Relaxed structures: Mo3Sn

In Mo3Sn, one Sn atom in 8 was replaced by Ti or W. All runs used one cell of 32 atoms, in which the atoms and the lattice relaxed.

Ti substituting for Sn in Mo3Sn (Pm-3n), 1 in 8, relaxed in r2SCAN:
{"group": "Im-3", "cell": {"a": 10.173}, "sites": [["Mo", "24g", 0, 0.1225, 0.2468], ["Mo", "24g", 0, 0.3749, 0.248], ["Sn", "6b", 0, 0, 0.5], ["Sn", "8c", 0.25, 0.25, 0.25], ["Ti", "2a", 0, 0, 0]]}

Ti substituting for Sn in Mo3Sn (Pm-3n), 1 in 8, relaxed in PBEsol:
{"group": "Im-3", "cell": {"a": 10.111}, "sites": [["Mo", "24g", 0, 0.1226, 0.2465], ["Mo", "24g", 0, 0.3748, 0.248], ["Sn", "6b", 0, 0, 0.5], ["Sn", "8c", 0.25, 0.25, 0.25], ["Ti", "2a", 0, 0, 0]]}

Ti substituting for Sn in Mo3Sn (Pm-3n), 1 in 8, relaxed in r2SCAN+SOC:
{"group": "Im-3", "cell": {"a": 10.173}, "sites": [["Mo", "24g", 0, 0.1225, 0.2468], ["Mo", "24g", 0, 0.3749, 0.248], ["Sn", "6b", 0, 0, 0.5], ["Sn", "8c", 0.25, 0.25, 0.25], ["Ti", "2a", 0, 0, 0]]}

Ti substituting for Sn in Mo3Sn (Pm-3n), 1 in 8, relaxed in HSE06:
{"group": "Im-3", "cell": {"a": 10.119}, "sites": [["Mo", "24g", 0, 0.1224, 0.2469], ["Mo", "24g", 0, 0.3749, 0.248], ["Sn", "6b", 0, 0, 0.5], ["Sn", "8c", 0.25, 0.25, 0.25], ["Ti", "2a", 0, 0, 0]]}

W substituting for Sn in Mo3Sn (Pm-3n), 1 in 8, relaxed in r2SCAN:
{"group": "Im-3", "cell": {"a": 10.178}, "sites": [["Mo", "24g", 0, 0.123, 0.2465], ["Mo", "24g", 0, 0.3746, 0.2477], ["Sn", "6b", 0, 0, 0.5], ["Sn", "8c", 0.25, 0.25, 0.25], ["W", "2a", 0, 0, 0]]}

W substituting for Sn in Mo3Sn (Pm-3n), 1 in 8, relaxed in PBEsol:
{"group": "Im-3", "cell": {"a": 10.117}, "sites": [["Mo", "24g", 0, 0.1232, 0.2464], ["Mo", "24g", 0, 0.3748, 0.2477], ["Sn", "6b", 0, 0, 0.5], ["Sn", "8c", 0.25, 0.25, 0.25], ["W", "2a", 0, 0, 0]]}

W substituting for Sn in Mo3Sn (Pm-3n), 1 in 8, relaxed in r2SCAN+SOC:
{"group": "Im-3", "cell": {"a": 10.178}, "sites": [["Mo", "24g", 0, 0.1231, 0.2465], ["Mo", "24g", 0, 0.3746, 0.2477], ["Sn", "6b", 0, 0, 0.5], ["Sn", "8c", 0.25, 0.25, 0.25], ["W", "2a", 0, 0, 0]]}

W substituting for Sn in Mo3Sn (Pm-3n), 1 in 8, relaxed in HSE06:
{"group": "Im-3", "cell": {"a": 10.125}, "sites": [["Mo", "24g", 0, 0.1231, 0.2469], ["Mo", "24g", 0, 0.3743, 0.2476], ["Sn", "6b", 0, 0, 0.5], ["Sn", "8c", 0.25, 0.25, 0.25], ["W", "2a", 0, 0, 0]]}
